Tetragonal CaTa2O6 from first principles

CaTa2O6 was derived from SrTa2O6 (P4/mmm) by replacing Sr by Ca.

HSE06: hybrid DFT (VASP), gave the structure
r2SCAN: meta-GGA DFT (VASP), relaxed for itself
MACE-MPA-0: machine-learned potential, relaxed for itself

Computing times, on virtual CPUs of a shared Intel Xeon server
Method | k-points | One run
HSE06 (VASP) | 3×3×2 | 6.7 min on 6 CPUs
r2SCAN (VASP) | 6×6×3 | 4.1 min on 1 CPU
revTPSS (VASP) | 6×6×3 | 3.1 min on 2 CPUs
r2SCAN0 (VASP) | 4×4×2 | 5.3 min on 16 CPUs
HSE06+BSE (VASP) | 7×7×4 | 20 min on 16 CPUs
MACE-MPA-0 | n/a | under 1 s on 1 CPU
One run is the wall time to compute the 9-atom cell from scratch, at fixed geometry with those k-points, plus any analysis of its bands, orbitals and charges, which differs between methods. Semilocal runs correct the energies, forces and stresses of HSE06 (VASP) for a coarse k-mesh, and a single run's time leaves them out. The time of a method with +BSE in its name includes its semilocal bands and screening, but not the run whose gap it borrows.

A machine-learned potential finds that this structure, once disturbed, distorts and gains at least 20 meV per atom. The HSE06 k-mesh is coarse, which can put its gap about 0.1 eV off.

Property | HSE06 | r2SCAN | MACE-MPA-0
Band gap (eV) | 3.52 | 2.56 | n/a
Formation energy (eV/atom) | −3.112 | −3.264 | −3.154
Volume per atom (Å³) | 13.38 | 13.48 | 13.79
Bulk modulus (GPa) | 224 | 219 | 195
Shear modulus (GPa) | 103 | 99 | 86
Debye temperature from elasticity (K) | 543 | 534 | 499

In HSE06 the gap is indirect; the conduction edge is mainly Ta d. r2SCAN0 typically makes a semiconductor's gap 0.7 eV too wide. The hybrid r2SCAN0 in the program VASP disagrees on the band gap, giving 4.62 eV. Excitons were added by the Bethe-Salpeter equation (HSE06+BSE, in VASP), on r2SCAN bands moved rigidly to the gap of HSE06. In tests, such excitons' binding energies lay 10 to 90% above those of published calculations. The ions are held still. In a polar crystal their screening weakens the real binding, at times severalfold if it is well under 1 eV. The equation's k-mesh and limited bands can put its refractive index 5% off, or 10% near the absorption edge. HSE06's gap is often 1 to 3 eV too narrow in a wide-gap crystal, and about 1 eV in a thin film, which puts the excitons too low by as much, and an index up to 15% too high. In HSE06+BSE, the lowest direct exciton's binding energy is 0.44 eV, the lowest bright exciton's energy is 3.77 eV and the mean refractive index at 589 nm is 2.27. The binding energy counts from the smallest direct gap, and that exciton is bright.

At 0 K, PBEsol in the program VASP finds it unstable, with imaginary vibration at the zone centre (down to 41i cm⁻¹).

data_CaTa2O6
_symmetry_space_group_name_H-M 'P4/mmm'
_symmetry_Int_Tables_number 123
_cell_length_a 3.908
_cell_length_b 3.908
_cell_length_c 7.885
_cell_angle_alpha 90
_cell_angle_beta 90
_cell_angle_gamma 90
loop_
_atom_site_label
_atom_site_fract_x
_atom_site_fract_y
_atom_site_fract_z
O1 0.5 0.5 0
O2 0.5 0.5 0.5
O3 0 0.5 0.2271
Ca1 0 0 0
Ta1 0.5 0.5 0.2575

Ta has 6 O at 1.91 to 2.03 Å.